Relaxed structures: Ba2MgAu6Si

Films of Ba2MgAu6Si with (11-20) faces were cut to different thicknesses. Each has the bulk's composition, and bare surfaces. Indices refer to the conventional cell of the ordered crystal (R-3m). The in-plane lattice was held at the bulk's, and all atoms relaxed.

Ba2MgAu6Si (R-3m), relaxed in PBEsol:
{"group": "R-3m", "cell": {"a": 6.736, "c": 18.19}, "sites": [["Au", "18h", 0.0545, 0.5272, 0.7825], ["Ba", "6c", 0, 0, 0.2862], ["Mg", "3a", 0, 0, 0], ["Si", "3b", 0, 0, 0.5]]}

The (11-20) surface of Ba2MgAu6Si (R-3m), 6.7 Å film, relaxed in r2SCAN:
20
Lattice="9.9498 -0.0038 0 -0.6684 7.2382 0 0 0 19.1863" pbc="T T F"
Au 5.35 1.342 6.333
Au 3.932 5.893 6.333
Au 7.378 3.083 7.422
Au 1.903 4.152 7.422
Mg 4.641 3.617 7.539
Ba 2.725 0.273 8.161
Si -0.334 3.619 8.245
Ba 6.556 6.961 8.161
Au 9.815 1.401 9.274
Au -0.534 5.834 9.274
Au 4.776 2.213 9.912
Au 4.506 5.022 9.912
Si 4.975 -0.002 10.941
Ba 1.915 3.344 11.025
Ba 7.366 3.891 11.025
Mg 0 0 11.647
Au 7.212 0.531 11.764
Au 2.069 6.704 11.764
Au 9.241 2.272 12.853
Au 0.04 4.963 12.853

The (11-20) surface of Ba2MgAu6Si (R-3m), 6.7 Å film, relaxed in PBEsol:
20
Lattice="9.8626 -0.0005 0 -0.6602 7.1733 0 0 0 19.1863" pbc="T T F"
Au 5.349 1.294 6.412
Au 3.853 5.878 6.412
Mg 4.601 3.586 7.474
Au 7.316 2.989 7.559
Au 1.886 4.184 7.559
Ba 2.65 0.353 8.167
Ba 6.553 6.82 8.167
Si -0.33 3.587 8.342
Au 9.672 1.387 9.369
Au -0.469 5.786 9.369
Au 4.792 2.199 9.817
Au 4.41 4.974 9.817
Si 4.931 0 10.845
Ba 1.952 3.234 11.019
Ba 7.251 3.939 11.019
Au 7.148 0.597 11.627
Au 2.055 6.576 11.627
Mg 0 0 11.712
Au 9.114 2.292 12.774
Au 0.088 4.881 12.774

The (11-20) surface of Ba2MgAu6Si (R-3m), 10.1 Å film, relaxed in r2SCAN:
30
Lattice="9.9498 -0.0038 0 -0.6684 7.2382 0 0 0 22.5546" pbc="T T F"
Au 5.389 1.276 6.538
Au 3.892 5.959 6.538
Mg 4.641 3.617 7.619
Au 7.273 3.01 7.797
Au 2.009 4.224 7.797
Ba 2.294 0.594 7.992
Si -0.334 3.619 7.993
Ba 6.987 6.641 7.992
Au 5.28 1.605 9.388
Au 4.001 5.629 9.388
Au 9.258 2.067 9.8
Au 0.024 5.167 9.8
Mg 0 0 11.277
Si 4.975 -0.002 11.277
Au 7.347 0.603 11.277
Ba 2.532 3.155 11.277
Ba 6.749 4.08 11.277
Au 1.935 6.631 11.277
Au 9.258 2.067 12.754
Au 0.024 5.167 12.754
Au 5.28 1.605 13.167
Au 4.001 5.629 13.167
Ba 2.294 0.594 14.562
Si -0.334 3.619 14.562
Ba 6.987 6.641 14.562
Au 7.273 3.01 14.758
Au 2.009 4.224 14.758
Mg 4.641 3.617 14.936
Au 5.389 1.276 16.017
Au 3.892 5.959 16.017

The (11-20) surface of Ba2MgAu6Si (R-3m), 10.1 Å film, relaxed in PBEsol:
30
Lattice="9.8626 -0.0005 0 -0.6602 7.1733 0 0 0 22.5546" pbc="T T F"
Au 5.373 1.247 6.586
Au 3.83 5.926 6.586
Mg 4.601 3.586 7.623
Au 7.222 2.936 7.83
Au 1.981 4.237 7.83
Si -0.33 3.587 7.978
Ba 2.281 0.584 8.066
Ba 6.921 6.589 8.066
Au 5.249 1.581 9.394
Au 3.953 5.592 9.394
Au 9.184 2.108 9.843
Au 0.018 5.065 9.843
Mg 0 0 11.277
Si 4.931 0 11.277
Au 7.281 0.638 11.277
Ba 2.535 3.119 11.277
Ba 6.667 4.054 11.277
Au 1.922 6.535 11.277
Au 9.184 2.108 12.712
Au 0.018 5.065 12.712
Au 5.249 1.581 13.161
Au 3.953 5.592 13.161
Ba 2.281 0.584 14.488
Ba 6.921 6.589 14.488
Si -0.33 3.587 14.576
Au 7.222 2.936 14.725
Au 1.981 4.237 14.725
Mg 4.601 3.586 14.931
Au 5.373 1.247 15.969
Au 3.83 5.926 15.969

The (11-20) surface of Ba2MgAu6Si (R-3m), 13.5 Å film, relaxed in r2SCAN:
40
Lattice="9.9498 -0.0038 0 -0.6684 7.2382 0 0 0 25.923" pbc="T T F"
Au 5.383 1.277 6.507
Au 3.898 5.958 6.507
Mg 4.641 3.617 7.588
Au 7.272 3 7.784
Au 2.009 4.234 7.784
Ba 2.276 0.59 7.956
Si -0.334 3.619 8.002
Ba 7.005 6.644 7.956
Au 5.251 1.615 9.356
Au 4.03 5.619 9.356
Au 9.241 1.98 9.727
Au 0.04 5.255 9.727
Si 4.975 -0.002 11.222
Ba 2.507 3.12 11.233
Ba 6.774 4.115 11.233
Mg 0 0 11.344
Au 7.352 0.626 11.266
Au 1.929 6.608 11.266
Au 9.264 2.138 12.741
Au 0.018 5.096 12.741
Au 5.327 1.475 13.182
Au 3.955 5.759 13.182
Mg 4.641 3.617 14.579
Ba 2.133 0.497 14.69
Au 7.238 2.987 14.657
Si -0.334 3.619 14.701
Au 2.043 4.247 14.657
Ba 7.148 6.737 14.69
Au 5.349 1.634 16.196
Au 3.932 5.601 16.196
Au 9.339 1.998 16.567
Au -0.058 5.236 16.567
Si 4.975 -0.002 17.921
Ba 2.364 3.027 17.967
Ba 6.917 4.207 17.967
Au 7.318 0.613 18.139
Au 1.963 6.621 18.139
Mg 0 0 18.335
Au 9.208 2.337 19.416
Au 0.074 4.898 19.416

The (11-20) surface of Ba2MgAu6Si (R-3m), 13.5 Å film, relaxed in PBEsol:
40
Lattice="9.8626 -0.0005 0 -0.6602 7.1733 0 0 0 25.923" pbc="T T F"
Au 5.371 1.247 6.576
Au 3.831 5.926 6.576
Mg 4.601 3.586 7.597
Au 7.224 2.929 7.848
Au 1.979 4.244 7.848
Si -0.33 3.587 7.964
Ba 2.276 0.561 8.078
Ba 6.926 6.612 8.078
Au 5.23 1.617 9.389
Au 3.972 5.556 9.389
Au 9.194 2.105 9.843
Au 0.008 5.068 9.843
Si 4.931 0 11.215
Mg 0 0 11.315
Au 7.285 0.665 11.295
Ba 2.532 3.089 11.281
Ba 6.67 4.084 11.281
Au 1.917 6.508 11.295
Au 9.178 2.175 12.704
Au 0.024 4.997 12.704
Au 5.286 1.411 13.219
Au 3.917 5.762 13.219
Ba 2.069 0.497 14.642
Au 7.179 2.921 14.628
Mg 4.601 3.586 14.608
Au 2.024 4.252 14.628
Ba 7.134 6.675 14.642
Si -0.33 3.587 14.708
Au 5.27 1.481 16.08
Au 3.933 5.692 16.08
Au 9.233 1.969 16.534
Au -0.031 5.204 16.534
Ba 2.325 3.025 17.845
Ba 6.877 4.147 17.845
Si 4.931 0 17.959
Au 7.24 0.657 18.075
Au 1.962 6.516 18.075
Mg 0 0 18.326
Au 9.093 2.339 19.347
Au 0.11 4.834 19.347
